Relaxed structures: SrCaTi2SnO8

In SrCaTi2SnO8, every Ca atom was replaced by Mg or Pb. Each began in the structure of SrCaTi2SnO8, and the atoms and the lattice relaxed within its symmetry.

SrCaTi2SnO8 (Cm), relaxed in r2SCAN-L (VASP):
{"group": "Cm", "cell": {"a": 11.522, "b": 6.147, "c": 5.305, "beta": 110.94}, "sites": [["Ca", "2a", 0.2254, 0.5, 0.6732], ["O", "2a", 0.0977, 0, 0.9118], ["O", "2a", 0.1016, 0.5, 0.9463], ["O", "2a", 0.3999, 0, 0.0346], ["O", "2a", 0.4007, 0.5, 0.0876], ["O", "4b", 0.1015, 0.2329, 0.3833], ["O", "4b", 0.3952, 0.2811, 0.6265], ["Sn", "2a", 0.4997, 0.5, 0.4991], ["Sr", "2a", 0.279, 0, 0.3309], ["Ti", "4b", 0.0012, 0.2683, 0.9985]]}

SrMgTi2SnO8 (Cm), relaxed in PBEsol (our DFT code):
{"group": "Cm", "cell": {"a": 10.928, "b": 6.086, "c": 5.235, "beta": 110.61}, "sites": [["Mg", "2a", 0.2254, 0.5, 0.6645], ["O", "2a", 0.1034, 0, 0.9154], ["O", "2a", 0.1043, 0.5, 0.9162], ["O", "2a", 0.3977, 0.5, 0.0866], ["O", "2a", 0.3995, 0, 0.0326], ["O", "4b", 0.1045, 0.2451, 0.391], ["O", "4b", 0.3851, 0.2906, 0.6332], ["Sn", "2a", 0.4993, 0.5, 0.4994], ["Sr", "2a", 0.2845, 0, 0.3434], ["Ti", "4b", 0.0034, 0.2683, 0.9967]]}

SrMgTi2SnO8 (Cm), relaxed in r2SCAN (our DFT code):
{"group": "Cm", "cell": {"a": 10.947, "b": 6.109, "c": 5.237, "beta": 110.55}, "sites": [["Mg", "2a", 0.2245, 0.5, 0.6631], ["O", "2a", 0.103, 0, 0.9139], ["O", "2a", 0.1043, 0.5, 0.9158], ["O", "2a", 0.3983, 0.5, 0.089], ["O", "2a", 0.3994, 0, 0.0308], ["O", "4b", 0.1038, 0.2449, 0.392], ["O", "4b", 0.386, 0.2917, 0.6333], ["Sn", "2a", 0.4996, 0.5, 0.4998], ["Sr", "2a", 0.285, 0, 0.3444], ["Ti", "4b", 0.0032, 0.2682, 0.9963]]}

SrPbTi2SnO8 (Cm), relaxed in PBEsol (our DFT code):
{"group": "Cm", "cell": {"a": 11.909, "b": 6.084, "c": 5.35, "beta": 110.52}, "sites": [["O", "2a", 0.0956, 0, 0.912], ["O", "2a", 0.0976, 0.5, 0.966], ["O", "2a", 0.4005, 0, 0.0399], ["O", "2a", 0.41, 0.5, 0.0962], ["O", "4b", 0.1016, 0.2273, 0.3776], ["O", "4b", 0.405, 0.2697, 0.6238], ["Pb", "2a", 0.2116, 0.5, 0.6677], ["Sn", "2a", 0.0037, 0, 0.5047], ["Sr", "2a", 0.2751, 0, 0.3219], ["Ti", "4b", 0.4963, 0.234, 0.9944]]}

SrPbTi2SnO8 (Cm), relaxed in r2SCAN (our DFT code):
{"group": "Cm", "cell": {"a": 12.037, "b": 6.102, "c": 5.346, "beta": 110.52}, "sites": [["O", "2a", 0.0953, 0, 0.9111], ["O", "2a", 0.0967, 0.5, 0.9655], ["O", "2a", 0.4012, 0, 0.0393], ["O", "2a", 0.4118, 0.5, 0.0979], ["O", "4b", 0.1007, 0.2274, 0.3797], ["O", "4b", 0.4076, 0.2697, 0.6232], ["Pb", "2a", 0.2074, 0.5, 0.6661], ["Sn", "2a", 0.0043, 0, 0.5049], ["Sr", "2a", 0.2751, 0, 0.3227], ["Ti", "4b", 0.4958, 0.2344, 0.9932]]}

SrPbTi2SnO8 (Cm), relaxed in r2SCAN-L (VASP):
{"group": "Cm", "cell": {"a": 12.014, "b": 6.115, "c": 5.372, "beta": 110.54}, "sites": [["O", "2a", 0.0953, 0, 0.9114], ["O", "2a", 0.0975, 0.5, 0.9668], ["O", "2a", 0.4004, 0, 0.0387], ["O", "2a", 0.4108, 0.5, 0.097], ["O", "4b", 0.1009, 0.2274, 0.3783], ["O", "4b", 0.4065, 0.2696, 0.6236], ["Pb", "2a", 0.2095, 0.5, 0.6675], ["Sn", "2a", 0.0039, 0, 0.5048], ["Sr", "2a", 0.2753, 0, 0.3219], ["Ti", "4b", 0.4962, 0.2345, 0.9941]]}

SrPbTi2SnO8 (Cm), held on the lattice of SrCaTi2SnO8, relaxed in HSE06 (our DFT code):
{"group": "Cm", "cell": {"a": 11.517, "b": 6.125, "c": 5.273, "beta": 110.96}, "sites": [["O", "2a", 0.0974, 0, 0.9118], ["O", "2a", 0.101, 0.5, 0.9734], ["O", "2a", 0.3976, 0, 0.0325], ["O", "2a", 0.4058, 0.5, 0.0934], ["O", "4b", 0.1008, 0.2247, 0.3772], ["O", "4b", 0.4043, 0.2716, 0.6223], ["Pb", "2a", 0.2136, 0.5, 0.6671], ["Sn", "2a", 0.0024, 0, 0.5033], ["Sr", "2a", 0.2774, 0, 0.3263], ["Ti", "4b", 0.4973, 0.2326, 0.9965]]}

SrPbTi2SnO8 (Cm), held on the lattice of SrCaTi2SnO8, relaxed in PBEsol (our DFT code):
{"group": "Cm", "cell": {"a": 11.445, "b": 6.113, "c": 5.283, "beta": 110.91}, "sites": [["O", "2a", 0.098, 0, 0.9129], ["O", "2a", 0.1032, 0.5, 0.9761], ["O", "2a", 0.3957, 0, 0.0307], ["O", "2a", 0.4044, 0.5, 0.0919], ["O", "4b", 0.1021, 0.2254, 0.377], ["O", "4b", 0.4021, 0.2709, 0.6215], ["Pb", "2a", 0.2156, 0.5, 0.669], ["Sn", "2a", 0.0023, 0, 0.5034], ["Sr", "2a", 0.2772, 0, 0.3251], ["Ti", "4b", 0.4976, 0.2325, 0.9969]]}

SrPbTi2SnO8 (Cm), held on the lattice of SrCaTi2SnO8, relaxed in r2SCAN (our DFT code):
{"group": "Cm", "cell": {"a": 11.508, "b": 6.14, "c": 5.284, "beta": 110.93}, "sites": [["O", "2a", 0.0978, 0, 0.9116], ["O", "2a", 0.1027, 0.5, 0.9761], ["O", "2a", 0.3962, 0, 0.0298], ["O", "2a", 0.4051, 0.5, 0.0932], ["O", "4b", 0.1011, 0.2249, 0.3779], ["O", "4b", 0.4038, 0.2716, 0.6214], ["Pb", "2a", 0.214, 0.5, 0.6678], ["Sn", "2a", 0.0023, 0, 0.5033], ["Sr", "2a", 0.2774, 0, 0.3263], ["Ti", "4b", 0.4975, 0.2327, 0.9967]]}
